Relaxed structures: In2Al3As2Sb3

In In2Al3As2Sb3, one As atom in 6 (next to 1 Al and 3 In) was replaced by Si, Se or Sn. All runs used one cell of 30 atoms, in which the atoms and the lattice relaxed.

In2Al3As2Sb3 (Cm), relaxed in r2SCAN:
{"group": "Cm", "cell": {"a": 7.535, "b": 4.351, "c": 17.885, "beta": 98.07}, "sites": [["Al", "2a", 0.2022, 0, 0.6063], ["Al", "2a", 0.3014, 0.5, 0.4047], ["Al", "2a", 0.4011, 0, 0.2029], ["As", "2a", 0.1475, 0.5, 0.9431], ["As", "2a", 0.2484, 0, 0.7448], ["In", "2a", 0.0981, 0.5, 0.7939], ["In", "2a", 0.4973, 0.5, 0.9924], ["Sb", "2a", 0.0509, 0, 0.1525], ["Sb", "2a", 0.3519, 0.5, 0.5555], ["Sb", "2a", 0.4511, 0, 0.3538]]}

In2Al3As2Sb3 (Cm), relaxed in PBEsol:
{"group": "Cm", "cell": {"a": 7.51, "b": 4.337, "c": 17.818, "beta": 98.07}, "sites": [["Al", "2a", 0.2023, 0, 0.6062], ["Al", "2a", 0.3013, 0.5, 0.4046], ["Al", "2a", 0.4011, 0, 0.2027], ["As", "2a", 0.1474, 0.5, 0.9433], ["As", "2a", 0.2486, 0, 0.7452], ["In", "2a", 0.0982, 0.5, 0.7941], ["In", "2a", 0.4972, 0.5, 0.9924], ["Sb", "2a", 0.0509, 0, 0.1523], ["Sb", "2a", 0.352, 0.5, 0.5555], ["Sb", "2a", 0.451, 0, 0.3537]]}

Si substituting for As (next to 1 Al and 3 In) in In2Al3As2Sb3 (Cm), 1 in 6, relaxed in r2SCAN:
30
Lattice="-6.5273 -3.7686 -0.0021 0.0029 -7.5422 -0.0011 2.1802 1.2587 17.6628" pbc="T T T"
In -4.352 -7.553 0.152
In -2.186 -3.766 0.153
In 0.007 0.004 0.158
As -4.354 -5.041 1.006
As -0.012 -5.024 1.007
As -2.17 -1.253 1.007
In 0.069 -5.062 3.679
In -4.347 -4.952 3.678
In -2.236 -1.291 3.679
As -2.173 -6.284 4.458
Si -4.352 -2.513 4.514
As 0.002 -2.513 4.459
Al -2.17 -6.282 6.908
Al -4.346 -2.509 6.942
Al 0.005 -2.512 6.909
Sb -4.347 -7.531 7.845
Sb -2.166 -3.772 7.846
Sb -0.003 -0.002 7.845
Al -4.347 -7.532 10.51
Al -2.166 -3.772 10.511
Al -0.001 -0.001 10.511
Sb -4.348 -5.02 11.408
Sb 0.008 -5.029 11.409
Sb -2.177 -1.257 11.406
Al -4.346 -5.023 14.087
Al 0.007 -5.026 14.088
Al -2.172 -1.254 14.084
Sb -2.171 -6.284 14.964
Sb -4.347 -2.51 14.967
Sb 0.003 -2.512 14.965

Si substituting for As (next to 1 Al and 3 In) in In2Al3As2Sb3 (Cm), 1 in 6, relaxed in PBEsol:
30
Lattice="-6.5045 -3.7554 -0.0018 0.0036 -7.517 -0.0009 2.1718 1.2539 17.5845" pbc="T T T"
In -4.337 -7.528 0.154
In -2.18 -3.753 0.154
In 0.008 0.004 0.159
As -4.339 -5.024 1.004
As -0.013 -5.007 1.005
As -2.163 -1.249 1.005
In 0.068 -5.045 3.665
In -4.331 -4.935 3.664
In -2.228 -1.286 3.665
As -2.165 -6.263 4.426
As 0.002 -2.505 4.427
Si -4.337 -2.504 4.488
Al -2.162 -6.261 6.875
Al -4.331 -2.5 6.912
Al 0.005 -2.503 6.876
Sb -4.331 -7.506 7.807
Sb -2.158 -3.76 7.808
Sb -0.004 -0.002 7.807
Al -4.332 -7.505 10.464
Al -2.158 -3.76 10.465
Al -0.002 -0.001 10.464
Sb -4.334 -5.003 11.36
Sb 0.009 -5.013 11.36
Sb -2.171 -1.253 11.357
Al -4.331 -5.005 14.028
Al 0.008 -5.01 14.029
Al -2.165 -1.25 14.024
Sb -2.163 -6.263 14.904
Sb -4.332 -2.501 14.909
Sb 0.003 -2.503 14.905

Se substituting for As (next to 1 Al and 3 In) in In2Al3As2Sb3 (Cm), 1 in 6, relaxed in r2SCAN:
30
Lattice="-6.5794 -3.7986 0.0102 -0.0124 -7.5757 0.0051 2.1725 1.2543 17.7435" pbc="T T T"
In -4.395 -7.569 0.146
In -2.185 -3.799 0.141
In -0.015 -0.009 0.13
As 0.01 -5.058 0.998
As -4.388 -5.038 1.003
As -2.203 -1.272 0.998
In -4.407 -5.163 3.634
In -0.108 -5.012 3.629
In -2.128 -1.229 3.633
As -2.211 -6.32 4.565
Se -4.398 -2.539 4.558
As -0.012 -2.532 4.56
Al -2.212 -6.322 7.016
Al -4.399 -2.54 7.03
Al -0.014 -2.532 7.011
Sb -4.402 -7.589 7.9
Sb -2.206 -3.794 7.894
Sb -0.008 -0.005 7.891
Al -4.408 -7.597 10.586
Al -2.216 -3.796 10.581
Al -0.01 -0.005 10.576
Sb -4.4 -5.068 11.468
Sb -0.022 -5.054 11.463
Sb -2.2 -1.27 11.468
Al -0.021 -5.056 14.148
Al -4.402 -5.066 14.153
Al -2.203 -1.272 14.154
Sb -2.209 -6.32 15.036
Sb -4.395 -2.538 15.03
Sb -0.011 -2.53 15.031

Se substituting for As (next to 1 Al and 3 In) in In2Al3As2Sb3 (Cm), 1 in 6, relaxed in PBEsol:
30
Lattice="-6.5543 -3.7841 0.0114 -0.0117 -7.5481 0.0057 2.1617 1.248 17.6764" pbc="T T T"
In -4.38 -7.54 0.148
In -2.177 -3.788 0.142
In -0.019 -0.011 0.129
As -4.374 -5.018 0.994
As 0.01 -5.042 0.988
As -2.198 -1.269 0.989
In -4.389 -5.138 3.617
In -0.101 -4.996 3.612
In -2.121 -1.225 3.615
As -2.201 -6.296 4.544
Se -4.379 -2.528 4.527
As -0.01 -2.522 4.538
Al -2.204 -6.299 6.993
Al -4.383 -2.531 7
Al -0.015 -2.523 6.988
Sb -4.385 -7.562 7.872
Sb -2.199 -3.78 7.866
Sb -0.008 -0.004 7.862
Al -4.392 -7.573 10.549
Al -2.212 -3.782 10.543
Al -0.01 -0.006 10.539
Sb -4.386 -5.052 11.429
Sb -0.025 -5.036 11.423
Sb -2.193 -1.266 11.429
Al -4.387 -5.049 14.104
Al -0.023 -5.039 14.098
Al -2.197 -1.268 14.106
Sb -2.203 -6.297 14.987
Sb -4.381 -2.53 14.979
Sb -0.012 -2.523 14.982

Sn substituting for As (next to 1 Al and 3 In) in In2Al3As2Sb3 (Cm), 1 in 6, relaxed in r2SCAN:
30
Lattice="-6.5588 -3.7867 -0.0032 0.0033 -7.5791 -0.0016 2.1929 1.2661 17.7935" pbc="T T T"
In -4.374 -7.595 0.106
In -2.203 -3.783 0.108
In 0.011 0.006 0.121
As -4.375 -5.08 0.96
As -0.024 -5.041 0.962
As -2.171 -1.254 0.963
In -4.366 -5.113 3.622
In -0.048 -5.017 3.624
In -2.128 -1.228 3.624
As -2.182 -6.316 4.516
As 0.002 -2.524 4.518
Sn -4.374 -2.525 4.569
Al -2.178 -6.312 6.984
Al 0.006 -2.523 6.985
Al -4.364 -2.519 7.19
Sb -4.366 -7.54 7.95
Sb -0.023 -0.013 7.95
Sb -2.151 -3.804 7.952
Al -4.367 -7.552 10.621
Al -2.161 -3.798 10.622
Al -0.009 -0.005 10.622
Sb 0.02 -5.058 11.511
Sb -4.367 -5.033 11.509
Sb -2.194 -1.267 11.498
Al 0.011 -5.052 14.191
Al -4.367 -5.044 14.19
Al -2.184 -1.261 14.174
Sb -2.18 -6.319 15.05
Sb -4.363 -2.519 15.063
Sb -0.001 -2.521 15.052

Sn substituting for As (next to 1 Al and 3 In) in In2Al3As2Sb3 (Cm), 1 in 6, relaxed in PBEsol:
30
Lattice="-6.536 -3.7736 -0.003 0.004 -7.554 -0.0015 2.1848 1.2614 17.712" pbc="T T T"
In -4.359 -7.569 0.107
In -2.195 -3.77 0.109
In 0.01 0.006 0.124
As -4.36 -5.062 0.957
As -0.023 -5.025 0.958
As -2.166 -1.25 0.959
In -4.35 -5.094 3.607
In -0.047 -5 3.608
In -2.122 -1.225 3.608
As -2.173 -6.295 4.483
Sn -4.359 -2.517 4.548
As 0.002 -2.515 4.484
Al -2.171 -6.291 6.947
Al 0.006 -2.515 6.948
Al -4.349 -2.511 7.165
Sb -4.351 -7.512 7.911
Sb -2.141 -3.792 7.913
Sb -0.026 -0.015 7.91
Al -4.352 -7.524 10.573
Al -2.152 -3.787 10.574
Al -0.011 -0.006 10.573
Sb -2.188 -1.263 11.445
Sb -4.352 -5.014 11.458
Sb 0.021 -5.042 11.46
Al -4.351 -5.026 14.129
Al 0.012 -5.036 14.13
Al -2.177 -1.257 14.111
Sb -2.173 -6.299 14.986
Sb -4.348 -2.51 15.001
Sb -0.001 -2.513 14.987
